Relaxed structures: PbGeO2

Hydrostatic pressure was applied to PbGeO2. The atoms and the lattice relaxed at each pressure.

PbGeO2 (Cm), at 4 GPa, relaxed in rev-vdW-DF2 (VASP):
{"group": "Cm", "cell": {"a": 4.846, "b": 4.747, "c": 10.972, "beta": 92.66}, "sites": [["Ge", "2a", 0.4019, 0.5, 0.4909], ["Ge", "2a", 0.4825, 0, 0.2377], ["O", "2a", 0.0182, 0.5, 0.5302], ["O", "2a", 0.0402, 0.5, 0.0609], ["O", "2a", 0.0934, 0, 0.1996], ["O", "2a", 0.494, 0.5, 0.6684], ["Pb", "2a", 0.0007, 0, 0.9996], ["Pb", "2a", 0.4691, 0, 0.7295]]}

PbGeO2 (Cm), at 8 GPa, relaxed in rev-vdW-DF2 (VASP):
{"group": "Cm", "cell": {"a": 4.757, "b": 4.668, "c": 10.693, "beta": 92.82}, "sites": [["Ge", "2a", 0.4017, 0.5, 0.4863], ["Ge", "2a", 0.4873, 0, 0.242], ["O", "2a", 0.0082, 0.5, 0.5279], ["O", "2a", 0.0406, 0.5, 0.0606], ["O", "2a", 0.0901, 0, 0.2021], ["O", "2a", 0.4901, 0.5, 0.6688], ["Pb", "2a", 0.0076, 0, 0.996], ["Pb", "2a", 0.4744, 0, 0.733]]}
